Relaxed structures: SbNiS3

In SbNiS3 at 4.5 GPa, every S atom was replaced by Se or Te. Each began in the structure of SbNiS3, and the atoms and the lattice relaxed at 4.5 GPa within its symmetry.

SbNiSe3 (C2/m), at 4.5 GPa, relaxed in rVV10 (our DFT code):
{"group": "C2/m", "cell": {"a": 6.693, "b": 11.278, "c": 6.205, "beta": 111.56}, "sites": [["Ni", "4g", 0, 0.3261, 0], ["Sb", "4i", 0.0983, 0, 0.2564], ["Se", "4i", 0.162, 0.5, 0.2348], ["Se", "8j", 0.1968, 0.2896, 0.7483]]}

SbNiSe3 (C2/m), at 4.5 GPa, relaxed in LDA (CP2K):
{"group": "C2/m", "cell": {"a": 6.519, "b": 10.94, "c": 6.027, "beta": 112.11}, "sites": [["Ni", "4g", 0, 0.3258, 0], ["Sb", "4i", 0.1019, 0, 0.2581], ["Se", "4i", 0.1634, 0.5, 0.2334], ["Se", "8j", 0.1915, 0.2875, 0.7467]]}

SbNiTe3 (C2/m), at 4.5 GPa, relaxed in rVV10 (our DFT code):
{"group": "C2/m", "cell": {"a": 7.185, "b": 12.086, "c": 6.383, "beta": 108.06}, "sites": [["Ni", "4g", 0, 0.3292, 0], ["Sb", "4i", 0.0608, 0, 0.2431], ["Te", "4i", 0.1362, 0.5, 0.2452], ["Te", "8j", 0.2171, 0.2896, 0.75]]}

SbNiTe3 (C2/m), at 4.5 GPa, relaxed in r2SCAN+rVV10 (our DFT code):
{"group": "C2/m", "cell": {"a": 7.114, "b": 11.867, "c": 6.28, "beta": 108.22}, "sites": [["Ni", "4g", 0, 0.3283, 0], ["Sb", "4i", 0.062, 0, 0.2425], ["Te", "4i", 0.1372, 0.5, 0.2418], ["Te", "8j", 0.2169, 0.2901, 0.7527]]}

SbNiTe3 (C2/m), at 4.5 GPa, relaxed in LDA (CP2K):
{"group": "C2/m", "cell": {"a": 6.999, "b": 11.782, "c": 6.234, "beta": 108.21}, "sites": [["Ni", "4g", 0, 0.3292, 0], ["Sb", "4i", 0.0607, 0, 0.243], ["Te", "4i", 0.1357, 0.5, 0.2476], ["Te", "8j", 0.215, 0.2888, 0.7482]]}
